Relaxed structures: Fe4PtNi3

A uniaxial stress strained Fe4PtNi3 along [010]. Positive strain is tensile. Indices refer to the conventional cell of the ordered crystal (Cmmm). On the tetragonal axes of the simpler crystal in which Ni and Pt aren't told apart, [010] is of the type <001>. The atoms and the rest of the lattice relaxed, so that the only stress is the imposed one.

Fe4PtNi3 (Cmmm), -1% uniaxial strain along [010], spin-polarized, relaxed in PBE:
{"group": "Cmmm", "cell": {"a": 5.149, "b": 7.234, "c": 5.158}, "sites": [["Fe", "8m", 0.25, 0.25, 0.2412], ["Ni", "2a", 0, 0, 0], ["Ni", "2b", 0, 0.5, 0], ["Ni", "2d", 0, 0, 0.5], ["Pt", "2c", 0, 0.5, 0.5]]}

Fe4PtNi3 (Cmmm), +1% uniaxial strain along [010], spin-polarized, relaxed in PBE:
{"group": "Cmmm", "cell": {"a": 5.117, "b": 7.38, "c": 5.123}, "sites": [["Fe", "8m", 0.25, 0.25, 0.2421], ["Ni", "2a", 0, 0, 0], ["Ni", "2b", 0, 0.5, 0], ["Ni", "2d", 0, 0, 0.5], ["Pt", "2c", 0, 0.5, 0.5]]}

Fe4PtNi3 (Cmmm), +2% uniaxial strain along [010], spin-polarized, relaxed in PBE:
{"group": "Cmmm", "cell": {"a": 5.102, "b": 7.454, "c": 5.107}, "sites": [["Fe", "8m", 0.25, 0.25, 0.2425], ["Ni", "2a", 0, 0, 0], ["Ni", "2b", 0, 0.5, 0], ["Ni", "2d", 0, 0, 0.5], ["Pt", "2c", 0, 0.5, 0.5]]}

Fe4PtNi3 (Cmmm), +2% uniaxial strain along [010], other dimensions held, spin-polarized, relaxed in PBE:
{"group": "Cmmm", "cell": {"a": 5.133, "b": 7.454, "c": 5.14}, "sites": [["Fe", "8m", 0.25, 0.25, 0.2424], ["Ni", "2a", 0, 0, 0], ["Ni", "2b", 0, 0.5, 0], ["Ni", "2d", 0, 0, 0.5], ["Pt", "2c", 0, 0.5, 0.5]]}
